Relaxed structures: In2Ga2Se3Te

In In2Ga2Se3Te, every In atom was replaced by Li, Na, Cu or Tl. Each began in the structure of In2Ga2Se3Te, and the atoms and the lattice relaxed within its symmetry.

Li2Ga2Se3Te (R3m), held on the lattice of In2Ga2Se3Te, relaxed in PBE+D3(BJ):
{"group": "R3m", "cell": {"a": 3.974, "c": 49.211}, "sites": [["Ga", "3a", 0, 0, 0.4605], ["Ga", "3a", 0, 0, 0.9339], ["Li", "3a", 0, 0, 0.5221], ["Li", "3a", 0, 0, 0.9907], ["Se", "3a", 0, 0, 0.1004], ["Se", "3a", 0, 0, 0.167], ["Se", "3a", 0, 0, 0.5764], ["Te", "3a", 0, 0, 0.6912]]}
